Relaxed structures: MoSn2S5Se

In MoSn2S5Se, every Mo atom was replaced by V, Nb or W. Each began in the structure of MoSn2S5Se, and the atoms and the lattice relaxed within its symmetry.

MoSn2S5Se (P3m1), unstable to distortion according to a learned potential, relaxed in vdW-DF3-opt2 (Quantum ESPRESSO):
{"group": "P3m1", "cell": {"a": 3.564, "c": 17.551}, "sites": [["Mo", "1b", "1/3", "2/3", 0.3419], ["S", "1a", 0, 0, 0.5738], ["S", "1a", 0, 0, 0.9152], ["S", "1c", "2/3", "1/3", 0.0888], ["S", "1c", "2/3", "1/3", 0.4192], ["S", "1c", "2/3", "1/3", 0.7473], ["Se", "1a", 0, 0, 0.2515], ["Sn", "1b", "1/3", "2/3", 0.0018], ["Sn", "1b", "1/3", "2/3", 0.6604]]}

MoSn2S5Se (P3m1), unstable to distortion according to a learned potential, relaxed in r2SCAN+rVV10 (VASP):
{"group": "P3m1", "cell": {"a": 3.558, "c": 17.862}, "sites": [["Mo", "1b", "1/3", "2/3", 0.3421], ["S", "1a", 0, 0, 0.5772], ["S", "1a", 0, 0, 0.9173], ["S", "1c", "2/3", "1/3", 0.0854], ["S", "1c", "2/3", "1/3", 0.4175], ["S", "1c", "2/3", "1/3", 0.7452], ["Se", "1a", 0, 0, 0.253], ["Sn", "1b", "1/3", "2/3", 0.0012], ["Sn", "1b", "1/3", "2/3", 0.6611]]}

VSn2S5Se (P3m1), spin-polarized, unstable to distortion according to a learned potential, relaxed in rev-vdW-DF2 (VASP):
{"group": "P3m1", "cell": {"a": 3.585, "c": 17.552}, "sites": [["S", "1a", 0, 0, 0.5738], ["S", "1a", 0, 0, 0.916], ["S", "1c", "2/3", "1/3", 0.0891], ["S", "1c", "2/3", "1/3", 0.4126], ["S", "1c", "2/3", "1/3", 0.7468], ["Se", "1a", 0, 0, 0.2558], ["Sn", "1b", "1/3", "2/3", 0.0024], ["Sn", "1b", "1/3", "2/3", 0.6603], ["V", "1b", "1/3", "2/3", 0.3432]]}

VSn2S5Se (P3m1), spin-polarized, unstable to distortion according to a learned potential, relaxed in r2SCAN+rVV10 (VASP):
{"group": "P3m1", "cell": {"a": 3.579, "c": 17.81}, "sites": [["S", "1a", 0, 0, 0.5773], ["S", "1a", 0, 0, 0.9172], ["S", "1c", "2/3", "1/3", 0.085], ["S", "1c", "2/3", "1/3", 0.412], ["S", "1c", "2/3", "1/3", 0.745], ["Se", "1a", 0, 0, 0.2574], ["Sn", "1b", "1/3", "2/3", 0.001], ["Sn", "1b", "1/3", "2/3", 0.6611], ["V", "1b", "1/3", "2/3", 0.3441]]}

NbSn2S5Se (P3m1), relaxed in rev-vdW-DF2 (VASP):
{"group": "P3m1", "cell": {"a": 3.6, "c": 17.701}, "sites": [["Nb", "1b", "1/3", "2/3", 0.3402], ["S", "1a", 0, 0, 0.5774], ["S", "1a", 0, 0, 0.9155], ["S", "1c", "2/3", "1/3", 0.0868], ["S", "1c", "2/3", "1/3", 0.4202], ["S", "1c", "2/3", "1/3", 0.7485], ["Se", "1a", 0, 0, 0.2477], ["Sn", "1b", "1/3", "2/3", 0.0009], ["Sn", "1b", "1/3", "2/3", 0.6629]]}

NbSn2S5Se (P3m1), relaxed in r2SCAN+rVV10 (VASP):
{"group": "P3m1", "cell": {"a": 3.592, "c": 17.936}, "sites": [["Nb", "1b", "1/3", "2/3", 0.3403], ["S", "1a", 0, 0, 0.5805], ["S", "1a", 0, 0, 0.917], ["S", "1c", "2/3", "1/3", 0.0832], ["S", "1c", "2/3", "1/3", 0.419], ["S", "1c", "2/3", "1/3", 0.7466], ["Se", "1a", 0, 0, 0.2499], ["Sn", "1b", "1/3", "2/3", 0.6635], ["Sn", "1b", "1/3", "2/3", 0]]}

WSn2S5Se (P3m1), unstable to distortion according to a learned potential, relaxed in vdW-DF3-opt2 (Quantum ESPRESSO):
{"group": "P3m1", "cell": {"a": 3.563, "c": 17.648}, "sites": [["S", "1a", 0, 0, 0.575], ["S", "1a", 0, 0, 0.9149], ["S", "1c", "2/3", "1/3", 0.0876], ["S", "1c", "2/3", "1/3", 0.4186], ["S", "1c", "2/3", "1/3", 0.7476], ["Se", "1a", 0, 0, 0.2522], ["Sn", "1b", "1/3", "2/3", 0.001], ["Sn", "1b", "1/3", "2/3", 0.6613], ["W", "1b", "1/3", "2/3", 0.3418]]}

WSn2S5Se (P3m1), unstable to distortion according to a learned potential, relaxed in r2SCAN+rVV10 (VASP):
{"group": "P3m1", "cell": {"a": 3.556, "c": 17.94}, "sites": [["S", "1a", 0, 0, 0.578], ["S", "1a", 0, 0, 0.9172], ["S", "1c", "2/3", "1/3", 0.0847], ["S", "1c", "2/3", "1/3", 0.4167], ["S", "1c", "2/3", "1/3", 0.7455], ["Se", "1a", 0, 0, 0.2536], ["Sn", "1b", "1/3", "2/3", 0.0008], ["Sn", "1b", "1/3", "2/3", 0.6617], ["W", "1b", "1/3", "2/3", 0.3417]]}
